Crystal record: TaNb5W4Mo4 (Amm2)

This crystal was derived from Ta3W2Mo2 (Fmmm; itself made from W by substitution) by replacing 83.3% of the Ta by Nb in an ordered pattern.

How was it computed?
The geometry is from r2SCAN (500 eV cutoff) under symmetry constraints. Values from the hybrid HSE06 and PBEsol follow a separate relaxation.

Computing times, on virtual CPUs of a shared AMD EPYC server
Method | k-points | One run
r2SCAN | 11×7×7 | 3.6 min on 2 CPUs
PBEsol | 11×7×7 | 4.3 min on 1 CPU
HISS | 10×7×7 | 2.2 min on 16 CPUs
HSE06 | 10×7×7 | 1.9 min on 16 CPUs
One run is the wall time to compute the 14-atom cell from scratch, at fixed geometry with those k-points, plus any analysis of its bands, orbitals and charges, which differs between methods.

HSE06 tends to make a metal's bands too wide and its moments too large, so a GGA is often nearer to measurement. The density of states is a broadened average over interpolated bands, and can be 20% or more from the value at the Fermi level itself.

Where are the atoms?
The crystal is orthorhombic (Amm2). Its primitive cell in fractional coordinates:
a, b, c = 3.205, 4.568, 16.042 Å; α, β, γ = 81.81°, 90°, 90°
Mo 0.5 0.6404 0.7192
Mo 0 0.1405 0.7191
Mo 0 0.8597 0.2807
Mo 0.5 0.3593 0.2814
Nb 0 0.7118 0.5763
Nb 0.5 0.2123 0.5754
Nb 0 0 0
Nb 0.5 0.4999 0.0001
Nb 0 0.2881 0.4239
Ta 0.5 0.7881 0.4238
W 0 0.5724 0.8552
W 0.5 0.0724 0.8552
W 0.5 0.9276 0.1449
W 0 0.4276 0.1449

What does the calculation predict?
Property | r2SCAN | HSE06 | PBEsol
Formation energy (eV/atom) | −0.058 | −0.061 | −0.063
Volume per atom (Å³) | 16.61 | 16.44 | 16.27
Bulk modulus (GPa) | n/a | n/a | 249
Density of states within 0.4 eV of E_F (states/eV per atom) | 0.61 | 0.51 | 0.62
Shear modulus (GPa) | n/a | n/a | 100

It has no band gap in r2SCAN. It has none in HISS or HSE06 either. The machine-learned potential PET-MAD-S 1.6 disagrees on the bulk modulus, giving 164 GPa.

What is known of its stability?
At 0 K, PBEsol finds no imaginary vibration at the zone centre.